Relaxed structures: InAlPAs

Biaxial strain was applied to InAlPAs in the (001) plane. Positive strain is tensile. Indices refer to the conventional cell of the ordered crystal (Pmm2). On the tetragonal axes of the simpler crystal in which P and As aren't told apart, (001) is of the type {001}. The atoms and the rest of the lattice relaxed, so that the only stress is the imposed one.

InAlPAs (Pmm2), -1.5% biaxial strain in the (001) plane, relaxed in PBEsol (VASP):
{"group": "Pmm2", "cell": {"a": 4.007, "b": 4.033, "c": 5.865}, "sites": [["Al", "1d", 0.5, 0.5, 0.5081], ["As", "1c", 0.5, 0, 0.2713], ["In", "1a", 0, 0, 0.9911], ["P", "1b", 0, 0.5, 0.7296]]}

InAlPAs (Pmm2), -3% biaxial strain in the (001) plane, relaxed in PBEsol (VASP):
{"group": "Pmm2", "cell": {"a": 3.946, "b": 3.972, "c": 5.956}, "sites": [["Al", "1d", 0.5, 0.5, 0.5079], ["As", "1c", 0.5, 0, 0.2709], ["In", "1a", 0, 0, 0.9912], ["P", "1b", 0, 0.5, 0.73]]}

InAlPAs (Pmm2), -4.5% biaxial strain in the (001) plane, relaxed in PBEsol (VASP):
{"group": "Pmm2", "cell": {"a": 3.885, "b": 3.91, "c": 6.045}, "sites": [["Al", "1d", 0.5, 0.5, 0.5078], ["As", "1c", 0.5, 0, 0.2706], ["In", "1a", 0, 0, 0.9913], ["P", "1b", 0, 0.5, 0.7303]]}

InAlPAs (Pmm2), -4.5% biaxial strain in the (001) plane, other dimensions held, relaxed in PBEsol (VASP):
{"group": "Pmm2", "cell": {"a": 3.885, "b": 3.91, "c": 5.77}, "sites": [["Al", "1d", 0.5, 0.5, 0.5081], ["As", "1c", 0.5, 0, 0.2718], ["In", "1a", 0, 0, 0.9908], ["P", "1b", 0, 0.5, 0.7292]]}
